Relaxed structures: Hg2O

In Hg2O at 2 GPa, every Hg atom was replaced by Na, Ag or In. Each began in the structure of Hg2O, and the atoms and the lattice relaxed at 2 GPa within its symmetry.

Hg2O (Pn-3m), at 2 GPa, relaxed in LDA (Quantum ESPRESSO):
{"group": "Pn-3m", "origin": 2, "cell": {"a": 5.008}, "sites": [["Hg", "4c", 0, 0, 0.5], ["O", "2a", 0.25, 0.25, 0.25]]}

Na2O (Pn-3m), at 2 GPa, relaxed in r2SCAN (VASP):
{"group": "Pn-3m", "origin": 2, "cell": {"a": 4.902}, "sites": [["Na", "4c", 0, 0, 0.5], ["O", "2a", 0.25, 0.25, 0.25]]}

Na2O (Pn-3m), at 2 GPa, relaxed in LDA (Quantum ESPRESSO):
{"group": "Pn-3m", "origin": 2, "cell": {"a": 4.838}, "sites": [["Na", "4c", 0, 0, 0.5], ["O", "2a", 0.25, 0.25, 0.25]]}

Ag2O (Pn-3m), at 2 GPa, relaxed in r2SCAN (VASP):
{"group": "Pn-3m", "origin": 2, "cell": {"a": 4.718}, "sites": [["Ag", "4c", 0, 0, 0.5], ["O", "2a", 0.25, 0.25, 0.25]]}

Ag2O (Pn-3m), at 2 GPa, relaxed in LDA (Quantum ESPRESSO):
{"group": "Pn-3m", "origin": 2, "cell": {"a": 4.617}, "sites": [["Ag", "4c", 0, 0, 0.5], ["O", "2a", 0.25, 0.25, 0.25]]}

In2O (Pn-3m), at 2 GPa, relaxed in r2SCAN (VASP):
{"group": "Pn-3m", "origin": 2, "cell": {"a": 4.983}, "sites": [["In", "4c", 0, 0, 0.5], ["O", "2a", 0.25, 0.25, 0.25]]}
